Relaxed structures: MgSn5O6

Biaxial strain was applied to MgSn5O6 in the (001) plane. Positive strain is tensile. Indices refer to the conventional cell of the ordered crystal (P4mm). The atoms and the rest of the lattice relaxed, so that the only stress is the imposed one.

MgSn5O6 (P4mm), unstable to distortion according to a learned potential, relaxed in r2SCAN+D3(BJ) (VASP):
{"group": "P4mm", "cell": {"a": 3.82, "c": 14.222}, "sites": [["Mg", "1b", 0.5, 0.5, 0.2992], ["O", "2c", 0, 0.5, 0.3307], ["O", "2c", 0, 0.5, 0.6633], ["O", "2c", 0, 0.5, 0.9971], ["Sn", "1a", 0, 0, 0.0759], ["Sn", "1a", 0, 0, 0.4073], ["Sn", "1a", 0, 0, 0.7412], ["Sn", "1b", 0.5, 0.5, 0.5803], ["Sn", "1b", 0.5, 0.5, 0.9138]]}

MgSn5O6 (P4mm), -2% biaxial strain in the (001) plane, relaxed in r2SCAN+D3(BJ) (VASP):
{"group": "P4mm", "cell": {"a": 3.743, "c": 14.478}, "sites": [["Mg", "1b", 0.5, 0.5, 0.2966], ["O", "2c", 0, 0.5, 0.3321], ["O", "2c", 0, 0.5, 0.664], ["O", "2c", 0, 0.5, 0.9964], ["Sn", "1a", 0, 0, 0.075], ["Sn", "1a", 0, 0, 0.4089], ["Sn", "1a", 0, 0, 0.7419], ["Sn", "1b", 0.5, 0.5, 0.5802], ["Sn", "1b", 0.5, 0.5, 0.9123]]}

MgSn5O6 (P4mm), -2% biaxial strain in the (001) plane, relaxed in rev-vdW-DF2 (VASP):
{"group": "P4mm", "cell": {"a": 3.788, "c": 14.702}, "sites": [["Mg", "1b", 0.5, 0.5, 0.2968], ["O", "2c", 0, 0.5, 0.3309], ["O", "2c", 0, 0.5, 0.6637], ["O", "2c", 0, 0.5, 0.9969], ["Sn", "1a", 0, 0, 0.0755], ["Sn", "1a", 0, 0, 0.4078], ["Sn", "1a", 0, 0, 0.7416], ["Sn", "1b", 0.5, 0.5, 0.5811], ["Sn", "1b", 0.5, 0.5, 0.9141]]}

MgSn5O6 (P4mm), -1% biaxial strain in the (001) plane, relaxed in r2SCAN+D3(BJ) (VASP):
{"group": "P4mm", "cell": {"a": 3.782, "c": 14.351}, "sites": [["Mg", "1b", 0.5, 0.5, 0.2979], ["O", "2c", 0, 0.5, 0.3315], ["O", "2c", 0, 0.5, 0.6636], ["O", "2c", 0, 0.5, 0.9967], ["Sn", "1a", 0, 0, 0.0754], ["Sn", "1a", 0, 0, 0.4082], ["Sn", "1a", 0, 0, 0.7415], ["Sn", "1b", 0.5, 0.5, 0.5803], ["Sn", "1b", 0.5, 0.5, 0.913]]}

MgSn5O6 (P4mm), -1% biaxial strain in the (001) plane, relaxed in rev-vdW-DF2 (VASP):
{"group": "P4mm", "cell": {"a": 3.827, "c": 14.549}, "sites": [["Mg", "1b", 0.5, 0.5, 0.298], ["O", "2c", 0, 0.5, 0.3302], ["O", "2c", 0, 0.5, 0.6633], ["O", "2c", 0, 0.5, 0.9973], ["Sn", "1a", 0, 0, 0.0761], ["Sn", "1a", 0, 0, 0.4071], ["Sn", "1a", 0, 0, 0.7414], ["Sn", "1b", 0.5, 0.5, 0.581], ["Sn", "1b", 0.5, 0.5, 0.9147]]}

MgSn5O6 (P4mm), +1% biaxial strain in the (001) plane, relaxed in r2SCAN+D3(BJ) (VASP):
{"group": "P4mm", "cell": {"a": 3.858, "c": 14.094}, "sites": [["Mg", "1b", 0.5, 0.5, 0.3007], ["O", "2c", 0, 0.5, 0.3303], ["O", "2c", 0, 0.5, 0.6628], ["O", "2c", 0, 0.5, 0.9974], ["Sn", "1a", 0, 0, 0.0762], ["Sn", "1a", 0, 0, 0.4067], ["Sn", "1a", 0, 0, 0.7408], ["Sn", "1b", 0.5, 0.5, 0.5803], ["Sn", "1b", 0.5, 0.5, 0.9144]]}

MgSn5O6 (P4mm), +1% biaxial strain in the (001) plane, relaxed in rev-vdW-DF2 (VASP):
{"group": "P4mm", "cell": {"a": 3.904, "c": 14.245}, "sites": [["Mg", "1b", 0.5, 0.5, 0.3002], ["O", "2c", 0, 0.5, 0.3288], ["O", "2c", 0, 0.5, 0.6627], ["O", "2c", 0, 0.5, 0.998], ["Sn", "1a", 0, 0, 0.0771], ["Sn", "1a", 0, 0, 0.4057], ["Sn", "1a", 0, 0, 0.741], ["Sn", "1b", 0.5, 0.5, 0.581], ["Sn", "1b", 0.5, 0.5, 0.9159]]}

MgSn5O6 (P4mm), +2% biaxial strain in the (001) plane, relaxed in r2SCAN+D3(BJ) (VASP):
{"group": "P4mm", "cell": {"a": 3.896, "c": 13.954}, "sites": [["Mg", "1b", 0.5, 0.5, 0.3019], ["O", "2c", 0, 0.5, 0.3294], ["O", "2c", 0, 0.5, 0.6623], ["O", "2c", 0, 0.5, 0.998], ["Sn", "1a", 0, 0, 0.077], ["Sn", "1a", 0, 0, 0.4057], ["Sn", "1a", 0, 0, 0.7404], ["Sn", "1b", 0.5, 0.5, 0.5802], ["Sn", "1b", 0.5, 0.5, 0.9154]]}

MgSn5O6 (P4mm), +2% biaxial strain in the (001) plane, relaxed in rev-vdW-DF2 (VASP):
{"group": "P4mm", "cell": {"a": 3.943, "c": 14.052}, "sites": [["Mg", "1b", 0.5, 0.5, 0.3002], ["O", "2c", 0, 0.5, 0.3269], ["O", "2c", 0, 0.5, 0.6621], ["O", "2c", 0, 0.5, 0.9997], ["Sn", "1a", 0, 0, 0.0791], ["Sn", "1a", 0, 0, 0.404], ["Sn", "1a", 0, 0, 0.7409], ["Sn", "1b", 0.5, 0.5, 0.5807], ["Sn", "1b", 0.5, 0.5, 0.9177]]}

MgSn5O6 (P4mm), +2% biaxial strain in the (001) plane, other dimensions held, relaxed in r2SCAN+D3(BJ) (VASP):
{"group": "P4mm", "cell": {"a": 3.896, "c": 14.221}, "sites": [["Mg", "1b", 0.5, 0.5, 0.3046], ["O", "2c", 0, 0.5, 0.332], ["O", "2c", 0, 0.5, 0.6624], ["O", "2c", 0, 0.5, 0.9956], ["Sn", "1a", 0, 0, 0.0732], ["Sn", "1a", 0, 0, 0.407], ["Sn", "1a", 0, 0, 0.7391], ["Sn", "1b", 0.5, 0.5, 0.5817], ["Sn", "1b", 0.5, 0.5, 0.9144]]}

MgSn5O6 (P4mm), +2% biaxial strain in the (001) plane, other dimensions held, relaxed in rev-vdW-DF2 (VASP):
{"group": "P4mm", "cell": {"a": 3.943, "c": 14.398}, "sites": [["Mg", "1b", 0.5, 0.5, 0.3046], ["O", "2c", 0, 0.5, 0.3311], ["O", "2c", 0, 0.5, 0.6622], ["O", "2c", 0, 0.5, 0.9959], ["Sn", "1a", 0, 0, 0.0735], ["Sn", "1a", 0, 0, 0.4063], ["Sn", "1a", 0, 0, 0.7391], ["Sn", "1b", 0.5, 0.5, 0.5824], ["Sn", "1b", 0.5, 0.5, 0.9156]]}
